Relaxed structures: TaOCl2Br

In TaOCl2Br, one Cl atom in 12 (2-fold site) was replaced by S, Se or Te. All runs used one cell of 30 atoms, in which the atoms and the lattice relaxed.

TaOCl2Br (C2/m), relaxed in optPBE-vdW (VASP):
{"group": "C2/m", "cell": {"a": 13.261, "b": 3.851, "c": 11.468, "beta": 121.2}, "sites": [["Br", "4i", 0.1588, 0.5, 0.7005], ["Cl", "4i", 0.1009, 0, 0.9557], ["Cl", "4i", 0.1123, 0, 0.3855], ["O", "4i", 0.1139, 0.5, 0.174], ["Ta", "4i", 0.1265, 0, 0.194]]}

TaOCl2Br (C2/m), relaxed in HSE06+D3(BJ) (our DFT code):
{"group": "C2/m", "cell": {"a": 12.906, "b": 3.786, "c": 11.175, "beta": 120.81}, "sites": [["Br", "4i", 0.1568, 0.5, 0.6999], ["Cl", "4i", 0.1025, 0, 0.9546], ["Cl", "4i", 0.1123, 0, 0.3886], ["O", "4i", 0.1125, 0.5, 0.1723], ["Ta", "4i", 0.1267, 0, 0.1947]]}

TaOCl2Br (C2/m), relaxed in LDA (SIESTA):
{"group": "C2/m", "cell": {"a": 12.411, "b": 3.776, "c": 10.768, "beta": 120.42}, "sites": [["Br", "4i", 0.1478, 0.5, 0.6964], ["Cl", "4i", 0.1051, 0, 0.951], ["Cl", "4i", 0.1164, 0, 0.3989], ["O", "4i", 0.1155, 0.5, 0.1745], ["Ta", "4i", 0.1292, 0, 0.1971]]}

S substituting for Cl (2-fold site) in TaOCl2Br (C2/m), 1 in 12, spin-polarized, relaxed in r2SCAN+D3(BJ) (our DFT code):
30
Lattice="6.5468 -5.6985 -0.0469 6.5468 5.6985 -0.0469 -5.8212 0 9.7464" pbc="T T T"
Cl 11.518 -0.01 0.344
Cl 4.921 -1.9 0.405
Cl 4.971 1.909 0.391
O 7.048 -3.799 1.579
O 7.048 0 1.579
O 7.039 3.799 1.615
Ta 7.062 -1.9 1.826
Ta 7.083 1.899 1.827
Ta 0.536 0.001 1.874
Br 2.726 -3.803 2.904
Br 2.726 0.004 2.904
Br 2.683 3.799 2.973
Cl 5.706 -1.9 3.68
Cl -0.776 0.018 3.73
Cl 5.771 1.882 3.683
Cl 1.426 -1.9 5.91
Cl 8.038 0.009 5.894
Cl 1.492 1.891 5.94
Br 4.551 -3.805 6.775
Br 4.551 0.006 6.775
Br 4.5 3.799 6.81
Ta 0.195 -1.9 7.833
Ta 6.761 0 7.774
Ta 0.215 1.9 7.821
O 0.275 3.799 8.029
O 0.293 -3.801 8.053
O 0.293 0.002 8.053
S 2.318 -1.9 9.256
Cl -4.216 -0.009 9.3
Cl 2.331 1.908 9.253

S substituting for Cl (2-fold site) in TaOCl2Br (C2/m), 1 in 12, spin-polarized, relaxed in rVV10 (our DFT code):
30
Lattice="6.4527 -5.7694 0.0125 6.4527 5.7694 0.0125 -5.6499 0 9.6521" pbc="T T T"
Cl 4.809 -1.923 0.468
Cl 11.303 -0.007 0.475
Cl 4.851 1.93 0.462
O 6.965 -3.848 1.664
O 6.965 0.001 1.664
O 6.947 3.846 1.709
Ta 6.991 -1.923 1.894
Ta 0.546 0 1.899
Ta 6.998 1.923 1.912
Br 2.768 -3.849 2.928
Br 2.768 0.003 2.928
Br 2.741 3.846 2.983
Cl 5.637 -1.923 3.785
Cl -0.767 0.025 3.789
Cl 5.685 1.898 3.801
Cl 1.509 -1.923 5.822
Cl 8.006 0.003 5.869
Cl 1.554 1.92 5.856
Br 4.481 -3.85 6.784
Br 4.481 0.004 6.784
Br 4.455 3.846 6.797
Ta 0.275 -1.923 7.776
Ta 6.729 -0.001 7.782
Ta 0.276 1.924 7.769
O 0.357 -3.849 7.987
O 0.357 0.003 7.987
O 0.332 3.846 7.97
S 2.42 -1.923 9.202
Cl -4.03 -0.015 9.2
Cl 2.422 1.938 9.213

S substituting for Cl (2-fold site) in TaOCl2Br (C2/m), 1 in 12, spin-polarized, relaxed in optPBE-vdW (VASP):
30
Lattice="6.6295 -5.7746 -0.036 6.6295 5.7746 -0.036 -5.8778 0 9.8547" pbc="T T T"
Cl 4.985 -1.925 0.418
Cl 11.668 -0.01 0.369
Cl 5.039 1.935 0.405
O 7.137 -3.851 1.628
O 7.137 0.001 1.628
O 7.131 3.85 1.661
Ta 7.152 -1.925 1.855
Ta 0.543 0 1.897
Ta 7.172 1.925 1.861
Br 2.758 -3.856 2.932
Br 2.758 0.006 2.932
Br 2.718 3.85 2.996
Cl 5.783 -1.925 3.728
Cl 5.849 1.909 3.737
Cl -0.781 0.016 3.773
Cl 1.464 -1.925 5.99
Cl 8.155 0.007 5.983
Cl 1.525 1.918 6.019
Br 4.629 -3.854 6.876
Br 4.629 0.005 6.876
Br 4.581 3.85 6.912
Ta 0.222 -1.925 7.933
Ta 6.866 -0.001 7.882
Ta 0.236 1.926 7.918
O 0.306 -3.853 8.134
O 0.306 0.003 8.134
O 0.29 3.85 8.113
S 2.347 -1.925 9.373
Cl -4.259 -0.007 9.406
Cl 2.371 1.932 9.37

S substituting for Cl (2-fold site) in TaOCl2Br (C2/m), 1 in 12, spin-polarized, relaxed in r2SCAN+rVV10 (our DFT code):
30
Lattice="6.493 -5.6933 -0.0379 6.493 5.6933 -0.0379 -5.7605 0 9.6827" pbc="T T T"
Cl 4.864 -1.898 0.416
Cl 11.405 -0.008 0.365
Cl 4.912 1.906 0.403
O 6.992 -3.795 1.575
O 6.992 0 1.575
O 6.98 3.796 1.615
Ta 7.009 -1.898 1.829
Ta 7.027 1.897 1.831
Ta 0.534 0.001 1.869
Br 2.725 -3.801 2.897
Br 2.725 0.005 2.897
Br 2.687 3.796 2.962
Cl 5.667 -1.898 3.692
Cl -0.769 0.02 3.732
Cl 5.724 1.878 3.694
Cl 7.982 0.007 5.848
Cl 1.43 -1.898 5.856
Cl 1.489 1.89 5.886
Br 4.502 -3.802 6.737
Br 4.502 0.007 6.737
Br 4.458 3.796 6.765
Ta 6.714 0 7.734
Ta 0.206 -1.898 7.784
Ta 0.221 1.898 7.772
O 0.303 -3.797 8.009
O 0.303 0.001 8.009
O 0.281 3.796 7.985
S 2.331 -1.898 9.197
Cl -4.153 -0.011 9.234
Cl 2.34 1.909 9.196

S substituting for Cl (2-fold site) in TaOCl2Br (C2/m), 1 in 12, spin-polarized, relaxed in HSE06+D3(BJ) (our DFT code):
30
Lattice="6.4485 -5.6737 -0.0193 6.4485 5.6737 -0.0193 -5.6937 0 9.626" pbc="T T T"
Cl 4.829 -1.891 0.429
Cl 11.32 -0.008 0.399
Cl 4.871 1.899 0.418
O 6.945 -3.781 1.587
O 6.945 -0.001 1.587
O 6.931 3.782 1.629
Ta 6.961 -1.891 1.846
Ta 6.981 1.89 1.843
Ta 0.532 0.001 1.862
Br 2.714 -3.789 2.886
Br 2.714 0.007 2.886
Br 2.678 3.782 2.95
Cl 5.622 -1.891 3.698
Cl -0.769 0.02 3.717
Cl 5.68 1.872 3.698
Cl 1.457 -1.891 5.836
Cl 7.958 0.008 5.843
Cl 1.509 1.883 5.862
Br 4.489 -3.79 6.729
Br 4.489 0.008 6.729
Br 4.448 3.782 6.753
Ta 6.691 0.001 7.721
Ta 0.243 1.891 7.74
Ta 0.228 -1.891 7.75
O 0.331 -3.783 7.977
O 0.331 0.001 7.977
O 0.305 3.782 7.952
S 2.356 -1.891 9.163
Cl -4.094 -0.014 9.182
Cl 2.355 1.905 9.163

Se substituting for Cl (2-fold site) in TaOCl2Br (C2/m), 1 in 12, spin-polarized, relaxed in r2SCAN+D3(BJ) (our DFT code):
30
Lattice="6.5672 -5.6972 -0.0581 6.5672 5.6972 -0.0581 -5.856 0 9.792" pbc="T T T"
Cl 11.556 0.002 0.317
Cl 4.972 -1.899 0.388
Cl 4.989 1.897 0.375
O 7.065 -3.796 1.593
O 7.065 -0.002 1.593
O 7.05 3.798 1.6
Ta 7.095 1.899 1.822
Ta 7.083 -1.899 1.853
Ta 0.528 0.001 1.88
Br 2.72 -3.796 2.906
Br 2.72 -0.002 2.906
Br 2.667 3.798 3.045
Cl 5.701 -1.899 3.687
Cl -0.789 0.008 3.732
Cl 5.778 1.891 3.674
Cl 1.379 -1.899 5.903
Cl 8.051 0.005 5.916
Cl 1.484 1.894 5.974
Br 4.562 -3.806 6.777
Br 4.562 0.008 6.777
Br 4.487 3.798 6.839
Ta 0.177 -1.899 7.843
Ta 6.767 0.001 7.79
Ta 0.199 1.898 7.848
O 0.272 -3.799 8.07
O 0.272 0.001 8.07
O 0.256 3.798 8.064
Se 2.456 -1.899 9.259
Cl -4.257 0.004 9.349
Cl 2.311 1.895 9.291

Se substituting for Cl (2-fold site) in TaOCl2Br (C2/m), 1 in 12, spin-polarized, relaxed in rVV10 (our DFT code):
30
Lattice="6.4746 -5.7677 -0.0053 6.4746 5.7677 -0.0053 -5.6955 0 9.7007" pbc="T T T"
Cl 4.861 -1.923 0.446
Cl 11.344 0.004 0.435
Cl 4.87 1.918 0.44
O 6.983 -3.845 1.674
O 6.983 0 1.674
O 6.963 3.845 1.685
Ta 7.015 -1.923 1.917
Ta 0.539 0 1.905
Ta 7.013 1.922 1.899
Br 2.764 -3.844 2.931
Br 2.764 -0.002 2.931
Br 2.728 3.845 3.053
Cl 5.631 -1.923 3.789
Cl -0.78 0.013 3.79
Cl 5.695 1.91 3.785
Cl 1.454 -1.923 5.817
Cl 8.01 0.003 5.88
Cl 1.536 1.919 5.885
Br 4.483 -3.854 6.77
Br 4.483 0.009 6.77
Br 4.43 3.845 6.814
Ta 0.242 -1.923 7.784
Ta 6.725 0.001 7.787
Ta 0.25 1.922 7.792
O 0.323 -3.847 8.002
O 0.323 0.002 8.002
O 0.302 3.845 8
Se 2.556 -1.923 9.2
Cl -4.081 0.001 9.25
Cl 2.393 1.922 9.244

Se substituting for Cl (2-fold site) in TaOCl2Br (C2/m), 1 in 12, spin-polarized, relaxed in optPBE-vdW (VASP):
30
Lattice="6.6531 -5.7725 -0.0565 6.6531 5.7725 -0.0565 -5.9293 0 9.9087" pbc="T T T"
Cl 11.714 0.003 0.323
Cl 5.043 -1.924 0.393
Cl 5.061 1.921 0.38
O 7.162 -3.847 1.634
O 7.162 -0.001 1.634
O 7.148 3.848 1.637
Ta 7.191 1.924 1.846
Ta 7.18 -1.924 1.877
Ta 0.538 0 1.902
Br 2.755 -3.846 2.936
Br 2.755 -0.002 2.936
Br 2.703 3.848 3.075
Cl 5.779 -1.924 3.727
Cl 5.86 1.917 3.716
Cl -0.794 0.007 3.773
Cl 1.401 -1.924 5.982
Cl 8.155 0.005 5.996
Cl 1.502 1.92 6.053
Br 4.626 -3.856 6.864
Br 4.626 0.007 6.864
Br 4.552 3.848 6.931
Ta 0.183 -1.924 7.94
Ta 6.856 0 7.888
Ta 0.203 1.924 7.945
O 0.254 3.848 8.147
O 0.269 -3.85 8.15
O 0.269 0.002 8.15
Se 2.481 -1.924 9.372
Cl 2.337 1.919 9.405
Cl -4.316 0.005 9.461

Se substituting for Cl (2-fold site) in TaOCl2Br (C2/m), 1 in 12, spin-polarized, relaxed in r2SCAN+rVV10 (our DFT code):
30
Lattice="6.5123 -5.6922 -0.0501 6.5123 5.6922 -0.0501 -5.7957 0 9.7268" pbc="T T T"
Cl 11.441 0.002 0.337
Cl 4.912 -1.897 0.398
Cl 4.929 1.895 0.387
O 7.007 -3.793 1.59
O 7.007 -0.002 1.59
O 6.992 3.795 1.599
Ta 7.039 1.897 1.825
Ta 7.029 -1.897 1.854
Ta 0.527 0.001 1.875
Br 2.721 -3.795 2.899
Br 2.721 0 2.899
Br 2.672 3.795 3.03
Cl 5.661 -1.897 3.699
Cl -0.781 0.009 3.734
Cl 5.731 1.888 3.684
Cl 1.384 -1.897 5.849
Cl 7.991 0.006 5.866
Cl 1.479 1.892 5.916
Br 4.509 -3.804 6.734
Br 4.509 0.009 6.734
Br 4.441 3.795 6.788
Ta 6.716 0.001 7.747
Ta 0.184 -1.897 7.791
Ta 0.203 1.897 7.797
O 0.279 -3.796 8.024
O 0.279 0.001 8.024
O 0.261 3.795 8.017
Se 2.465 -1.897 9.198
Cl 2.318 1.895 9.23
Cl -4.194 0.002 9.28

Se substituting for Cl (2-fold site) in TaOCl2Br (C2/m), 1 in 12, spin-polarized, relaxed in HSE06+D3(BJ) (our DFT code):
30
Lattice="6.4635 -5.6726 -0.0293 6.4635 5.6726 -0.0293 -5.7217 0 9.6686" pbc="T T T"
Cl 4.871 -1.891 0.414
Cl 11.348 0.003 0.373
Cl 4.885 1.888 0.403
O 6.953 -3.78 1.604
O 6.953 -0.002 1.604
O 6.937 3.782 1.616
Ta 6.987 1.89 1.839
Ta 6.976 -1.891 1.872
Ta 0.524 0.001 1.869
Br 2.709 -3.784 2.886
Br 2.709 0.002 2.886
Br 2.661 3.782 3.015
Cl 5.61 -1.891 3.707
Cl -0.781 0.01 3.721
Cl 5.682 1.881 3.691
Cl 1.414 -1.891 5.83
Cl 7.968 0.008 5.864
Cl 1.505 1.883 5.894
Br 4.497 -3.793 6.728
Br 4.497 0.011 6.728
Br 4.431 3.782 6.782
Ta 6.694 0.001 7.736
Ta 0.21 -1.891 7.759
Ta 0.23 1.889 7.765
O 0.311 -3.782 7.994
O 0.311 0 7.994
O 0.288 3.782 7.984
Se 2.491 -1.891 9.166
Cl -4.127 -0.002 9.228
Cl 2.336 1.893 9.198

Se substituting for Cl (2-fold site) in TaOCl2Br (C2/m), 1 in 12, spin-polarized, relaxed in LDA (SIESTA):
30
Lattice="6.2022 -5.6593 0.0082 6.2022 5.6593 0.0082 -5.4359 0 9.3179" pbc="T T T"
Cl 4.623 -1.886 0.463
Cl 10.83 0.004 0.47
Cl 4.628 1.882 0.462
O 6.71 -3.772 1.598
O 6.71 -0.001 1.598
O 6.677 3.773 1.631
Ta 0.523 0.002 1.835
Ta 6.725 1.885 1.843
Ta 6.732 -1.886 1.855
Br 2.703 -3.767 2.831
Br 2.703 -0.006 2.831
Br 2.672 3.773 2.948
Cl 5.41 -1.886 3.711
Cl -0.744 0.029 3.701
Cl 5.459 1.857 3.709
Cl 1.406 -1.886 5.536
Cl 7.682 0.005 5.617
Cl 1.48 1.881 5.609
Br 4.251 -3.78 6.526
Br 4.251 0.008 6.526
Br 4.213 3.773 6.541
Ta 0.244 -1.886 7.48
Ta 6.454 0.001 7.506
Ta 0.252 1.885 7.498
O 0.323 -3.773 7.715
O 0.323 0 7.715
O 0.292 3.773 7.707
Se 2.511 -1.886 8.818
Cl -3.857 -0.014 8.862
Cl 2.345 1.901 8.871

Te substituting for Cl (2-fold site) in TaOCl2Br (C2/m), 1 in 12, spin-polarized, relaxed in r2SCAN+D3(BJ) (our DFT code):
30
Lattice="6.6586 -5.6977 -0.1174 6.6586 5.6977 -0.1174 -6.0248 0 9.912" pbc="T T T"
Cl 11.745 0.026 0.181
Cl 5.104 -1.899 0.323
Cl 5.086 1.873 0.299
O 7.13 3.798 1.537
O 7.15 -3.795 1.583
O 7.15 -0.003 1.583
Ta 7.175 1.899 1.773
Ta 7.168 -1.899 1.861
Ta 0.516 0 1.89
Br 2.708 -3.786 2.92
Br 2.708 -0.013 2.92
Br 2.625 3.798 3.178
Cl 5.719 -1.899 3.647
Cl 5.83 1.909 3.605
Cl -0.829 -0.01 3.723
Cl 1.244 -1.899 5.9
Cl 8.105 0.005 5.921
Cl 1.447 1.894 6.039
Br 4.6 -3.811 6.721
Br 4.6 0.012 6.721
Br 4.453 3.798 6.871
Ta 6.79 0.002 7.773
Ta 0.085 -1.899 7.866
Ta 0.132 1.897 7.891
O 0.184 -3.799 8.098
O 0.184 0.001 8.098
O 0.177 3.798 8.118
Te 2.596 -1.899 9.281
Cl 2.231 1.876 9.358
Cl -4.428 0.024 9.476

Te substituting for Cl (2-fold site) in TaOCl2Br (C2/m), 1 in 12, spin-polarized, relaxed in rVV10 (our DFT code):
30
Lattice="6.5596 -5.7667 -0.0607 6.5596 5.7667 -0.0607 -5.8525 0 9.8112" pbc="T T T"
Cl 11.521 0.029 0.308
Cl 4.979 -1.922 0.392
Cl 4.962 1.893 0.369
O 7.038 3.844 1.619
O 7.059 -3.843 1.671
O 7.059 -0.002 1.671
Ta 7.087 -1.922 1.935
Ta 0.528 0 1.913
Ta 7.088 1.922 1.853
Br 2.758 -3.83 2.937
Br 2.758 -0.014 2.937
Br 2.69 3.844 3.177
Cl 5.744 1.934 3.721
Cl 5.642 -1.922 3.765
Cl -0.816 -0.012 3.781
Cl 1.329 -1.922 5.818
Cl 8.064 0.011 5.88
Cl 1.504 1.912 5.941
Br 4.523 -3.863 6.709
Br 4.523 0.019 6.709
Br 4.391 3.844 6.845
Ta 0.151 -1.922 7.806
Ta 6.75 0.004 7.766
Ta 0.19 1.919 7.827
O 0.238 -3.846 8.029
O 0.238 0.001 8.029
O 0.23 3.844 8.047
Te 2.688 -1.922 9.224
Cl 2.322 1.894 9.303
Cl -4.238 0.028 9.364

Te substituting for Cl (2-fold site) in TaOCl2Br (C2/m), 1 in 12, spin-polarized, relaxed in optPBE-vdW (VASP):
30
Lattice="6.7333 -5.7717 -0.1157 6.7333 5.7717 -0.1157 -6.0879 0 10.0241" pbc="T T T"
Cl 11.879 0.029 0.19
Cl 5.165 -1.924 0.33
Cl 5.145 1.895 0.305
O 7.24 -3.845 1.621
O 7.24 -0.003 1.621
O 7.214 3.848 1.575
Ta 7.259 1.924 1.795
Ta 7.256 -1.924 1.886
Ta 0.526 0 1.911
Br 2.744 -3.831 2.946
Br 2.744 -0.017 2.946
Br 2.666 3.848 3.206
Cl 5.903 1.932 3.648
Cl 5.791 -1.924 3.69
Cl -0.831 -0.008 3.764
Cl 1.266 -1.924 5.977
Cl 8.192 0.006 5.995
Cl 1.458 1.918 6.111
Br 4.649 -3.861 6.807
Br 4.649 0.013 6.807
Br 4.506 3.848 6.962
Ta 6.865 0.003 7.867
Ta 0.09 -1.924 7.96
Ta 0.132 1.921 7.983
O 0.182 -3.849 8.177
O 0.182 0.001 8.177
O 0.17 3.848 8.196
Te 2.62 -1.924 9.39
Cl 2.256 1.902 9.467
Cl -4.478 0.022 9.582

Te substituting for Cl (2-fold site) in TaOCl2Br (C2/m), 1 in 12, spin-polarized, relaxed in r2SCAN+rVV10 (our DFT code):
30
Lattice="6.6046 -5.6924 -0.1044 6.6046 5.6924 -0.1044 -5.9578 0 9.8393" pbc="T T T"
Cl 11.632 0.027 0.213
Cl 5.044 -1.897 0.341
Cl 5.028 1.87 0.318
O 7.073 3.795 1.541
O 7.095 -3.792 1.586
O 7.095 -0.003 1.586
Ta 7.121 1.897 1.781
Ta 7.115 -1.897 1.866
Ta 0.517 0 1.885
Br 2.712 -3.78 2.909
Br 2.712 -0.015 2.909
Br 2.635 3.795 3.158
Cl 5.787 1.905 3.622
Cl 5.684 -1.897 3.669
Cl -0.818 -0.008 3.726
Cl 1.259 -1.897 5.848
Cl 8.051 0.007 5.873
Cl 1.447 1.891 5.978
Br 4.555 -3.811 6.683
Br 4.555 0.016 6.683
Br 4.416 3.795 6.819
Ta 6.746 0.003 7.733
Ta 0.098 -1.897 7.814
Ta 0.142 1.895 7.837
O 0.196 -3.795 8.052
O 0.196 0 8.052
O 0.186 3.795 8.07
Te 2.608 -1.897 9.218
Cl 2.245 1.875 9.294
Cl -4.359 0.022 9.399

Te substituting for Cl (2-fold site) in TaOCl2Br (C2/m), 1 in 12, spin-polarized, relaxed in HSE06+D3(BJ) (our DFT code):
30
Lattice="6.5391 -5.673 -0.0762 6.5391 5.673 -0.0762 -5.8579 0 9.7674" pbc="T T T"
Cl 11.505 0.027 0.266
Cl 4.966 1.864 0.342
Cl 4.982 -1.891 0.365
O 7.022 -3.779 1.607
O 7.022 -0.003 1.607
O 6.999 3.782 1.562
Ta 7.052 1.891 1.802
Ta 7.044 -1.891 1.889
Ta 0.513 0 1.878
Br 2.702 -3.768 2.89
Br 2.702 -0.014 2.89
Br 2.627 3.782 3.135
Cl 5.725 1.901 3.638
Cl 5.62 -1.891 3.685
Cl -0.814 -0.01 3.715
Cl 1.3 -1.891 5.825
Cl 8.019 0.011 5.872
Cl 1.48 1.88 5.948
Br 4.536 -3.798 6.679
Br 4.536 0.016 6.679
Br 4.399 3.782 6.815
Ta 6.719 0.003 7.724
Ta 0.134 -1.891 7.778
Ta 0.179 1.888 7.8
O 0.236 -3.783 8.017
O 0.236 0.001 8.017
O 0.225 3.782 8.031
Te 2.634 -1.891 9.182
Cl -4.266 0.021 9.332
Cl 2.273 1.87 9.255
